Relaxed structures: InGaP2

The amount of Cd in InGaP2 was varied, by putting it in place of one In atom (site 1 of 2) in cells of 32 and 16 atoms. In each cell the atoms and the lattice relaxed.

InGaP2 (P3m1), relaxed in PBEsol+D3(BJ) (GPAW):
{"group": "P3m1", "cell": {"a": 7.939, "c": 6.521}, "sites": [["Ga", "1b", "1/3", "2/3", 0.5005], ["Ga", "3d", 0.169, 0.3379, 0.9998], ["In", "1c", "2/3", "1/3", 0.999], ["In", "3d", 0.3266, 0.1633, 0.5013], ["P", "1b", "1/3", "2/3", 0.8681], ["P", "1c", "2/3", "1/3", 0.3815], ["P", "3d", 0.1747, 0.3494, 0.363], ["P", "3d", 0.3179, 0.159, 0.8861]]}

Cd substituting for In (site 1 of 2) in InGaP2 (P3m1), 12.5% Cd, relaxed in PBEsol (VASP):
32
Lattice="7.9411 -0.0285 -0.0033 -3.9952 6.92 0 -0.0054 -0.0031 13.1501" pbc="T T T"
Ga -0.011 2.348 0.012
In 3.967 2.29 0.014
Ga -1.967 5.736 0.012
Ga 1.94 5.734 0.012
P 0.02 2.436 2.359
P -1.876 5.719 2.359
P 1.871 5.693 2.382
P 3.933 2.271 2.506
Cd 1.894 1.093 3.349
In 6.003 1.129 3.286
Ga -0.031 4.596 3.272
In 3.979 4.635 3.286
P -0.029 4.596 5.69
P 1.861 1.075 5.839
P 6.047 1.073 5.82
P 3.953 4.7 5.82
Ga 1.934 5.73 6.548
Ga 0.003 2.329 6.585
In 3.946 2.278 6.568
Ga -1.977 5.758 6.585
P 1.859 5.686 8.927
P -0.012 2.43 8.955
P -1.897 5.695 8.955
P 3.968 2.291 9.082
In 1.929 1.114 9.879
In 5.989 1.093 9.877
Ga -0.017 4.603 9.865
In 3.941 4.64 9.877
P -0.017 4.604 12.265
P 1.866 1.077 12.407
P 6.045 1.063 12.403
P 3.943 4.704 12.403

Cd substituting for In (site 1 of 2) in InGaP2 (P3m1), 25% Cd, relaxed in PBEsol (VASP):
16
Lattice="-0.0025 -0.0015 6.5983 7.9165 -0.0237 -0.0032 -3.9788 6.8915 0" pbc="T T T"
Ga 0 2.331 0.016
In 3.936 2.273 0.016
Ga -1.96 5.726 0.016
P 0.014 2.432 2.369
P -1.866 5.688 2.369
P 1.872 5.675 2.368
P 3.919 2.262 2.513
In 5.986 1.125 3.306
Ga -0.014 4.586 3.29
In 3.968 4.622 3.306
Cd 1.886 1.089 3.368
P -0.018 4.584 5.704
P 6.028 1.073 5.839
P 3.943 4.684 5.839
P 1.855 1.071 5.858
Ga 1.932 5.71 6.584

Cd substituting for In (site 1 of 2) in InGaP2 (P3m1), 25% Cd, relaxed in PBEsol+D3(BJ) (GPAW):
16
Lattice="-0.002 -0.0011 6.563 7.8712 -0.0214 -0.0025 -3.9542 6.8488 0" pbc="T T T"
Ga 0 2.317 0.014
In 3.914 2.26 0.017
Ga -1.947 5.69 0.014
P 0.019 2.4 2.368
P 1.876 5.649 2.365
P -1.866 5.666 2.368
P 3.89 2.246 2.497
In 5.948 1.125 3.287
Ga -0.011 4.559 3.279
In 3.948 4.588 3.287
Cd 1.88 1.085 3.351
P -0.016 4.557 5.679
P 1.857 1.072 5.814
P 5.983 1.076 5.798
P 3.923 4.643 5.798
Ga 1.924 5.677 6.549
